Relaxed structures: Y6MnSn2

Films of Y6MnSn2 with (10-10) faces were cut to different thicknesses. Each has the bulk's composition, and bare surfaces. Indices refer to the conventional cell of the ordered crystal (P-62m). The in-plane lattice was held at the bulk's, and all atoms relaxed.

Y6MnSn2 (P-62m), spin-polarized, relaxed in PBEsol:
{"group": "P-62m", "cell": {"a": 8.057, "c": 4.279}, "sites": [["Mn", "1a", 0, 0, 0], ["Sn", "2d", "1/3", "2/3", 0.5], ["Y", "3f", 0, 0.5954, 0], ["Y", "3g", 0, 0.2415, 0.5]]}

The (10-10) surface of Y6MnSn2 (P-62m), 7.0 Å film, spin-polarized, relaxed in r2SCAN:
9
Lattice="8.2898 0 0 0 4.3347 0 0 0 18.6468" pbc="T T F"
Y 2.142 0 6.623
Sn 0.057 2.167 7.023
Y 5.276 2.167 7.48
Mn 4.258 0 9.323
Y 7.595 0 9.323
Y 2.209 2.167 9.323
Y 5.276 2.167 11.167
Sn 0.057 2.167 11.624
Y 2.142 0 12.024

The (10-10) surface of Y6MnSn2 (P-62m), 7.0 Å film, spin-polarized, relaxed in PBEsol:
9
Lattice="8.0583 0 0 0 4.2779 0 0 0 18.6468" pbc="T T F"
Y 2.167 0 6.724
Sn 0.047 2.139 7.038
Y 5.092 2.139 7.615
Mn 4.046 0 9.323
Y 7.361 0 9.323
Y 2.184 2.139 9.323
Y 5.092 2.139 11.032
Sn 0.047 2.139 11.609
Y 2.167 0 11.923

The (10-10) surface of Y6MnSn2 (P-62m), 14.0 Å film, spin-polarized, relaxed in r2SCAN:
18
Lattice="8.2898 0 0 0 4.3347 0 0 0 25.6272" pbc="T T F"
Y 2.087 0 6.569
Sn 0 2.167 7.006
Y 5.217 2.167 7.309
Mn 4.186 0 9.123
Y 7.57 0 9.276
Y 2.16 2.167 9.275
Y 5.226 2.167 10.94
Sn 0.052 2.167 11.662
Y 2.516 0 12.172
Y 6.661 0 13.455
Sn 4.197 2.167 13.966
Y 1.081 2.167 14.687
Y 3.425 0 16.352
Y 6.305 2.167 16.352
Mn 0.041 0 16.504
Y 1.072 2.167 18.318
Sn 4.145 2.167 18.621
Y 6.232 0 19.059

The (10-10) surface of Y6MnSn2 (P-62m), 14.0 Å film, spin-polarized, relaxed in PBEsol:
18
Lattice="8.0583 0 0 0 4.2779 0 0 0 25.6272" pbc="T T F"
Y 2.121 0 6.76
Sn 8.057 2.139 7.093
Y 5.024 2.139 7.543
Mn 4.03 0 9.248
Y 2.137 2.139 9.345
Y 7.342 0 9.358
Y 5.057 2.139 10.939
Sn 0.051 2.139 11.688
Y 2.443 0 12.176
Y 6.472 0 13.451
Sn 4.08 2.139 13.939
Y 1.028 2.139 14.688
Y 3.313 0 16.269
Y 6.166 2.139 16.282
Mn 0.001 0 16.379
Y 0.995 2.139 18.084
Sn 4.028 2.139 18.534
Y 6.15 0 18.867

The (10-10) surface of Y6MnSn2 (P-62m), 20.9 Å film, spin-polarized, relaxed in r2SCAN:
27
Lattice="8.2898 0 0 0 4.3347 0 0 0 32.6076" pbc="T T F"
Y 2.077 0 6.465
Sn 8.28 2.167 6.898
Y 5.206 2.167 7.209
Mn 4.176 0 9.027
Y 7.546 0 9.165
Y 2.139 2.167 9.178
Y 5.21 2.167 10.857
Sn 0.029 2.167 11.543
Y 2.506 0 12.077
Y 6.626 0 13.385
Sn 4.178 2.167 13.897
Y 1.053 2.167 14.535
Mn 0.025 0 16.304
Y 3.414 0 16.304
Y 6.273 2.167 16.304
Y 1.053 2.167 18.072
Sn 4.178 2.167 18.711
Y 6.626 0 19.222
Y 2.506 0 20.53
Sn 0.029 2.167 21.064
Y 5.21 2.167 21.751
Y 7.546 0 23.443
Y 2.139 2.167 23.43
Mn 4.176 0 23.581
Y 5.206 2.167 25.398
Sn 8.28 2.167 25.71
Y 2.077 0 26.142

The (10-10) surface of Y6MnSn2 (P-62m), 20.9 Å film, spin-polarized, relaxed in PBEsol:
27
Lattice="8.0583 0 0 0 4.2779 0 0 0 32.6076" pbc="T T F"
Y 2.112 0 6.759
Sn 8.047 2.139 7.088
Y 5.012 2.139 7.55
Mn 4.017 0 9.251
Y 7.319 0 9.349
Y 2.122 2.139 9.347
Y 5.04 2.139 10.958
Sn 0.029 2.139 11.668
Y 2.433 0 12.174
Y 6.452 0 13.479
Sn 4.062 2.139 13.962
Y 1.002 2.139 14.631
Mn 0.025 0 16.304
Y 3.298 0 16.304
Y 6.14 2.139 16.304
Y 1.002 2.139 17.976
Sn 4.062 2.139 18.646
Y 6.452 0 19.128
Y 2.433 0 20.433
Sn 0.029 2.139 20.939
Y 5.04 2.139 21.649
Y 7.319 0 23.259
Y 2.122 2.139 23.26
Mn 4.017 0 23.357
Y 5.012 2.139 25.058
Sn 8.047 2.139 25.52
Y 2.112 0 25.849
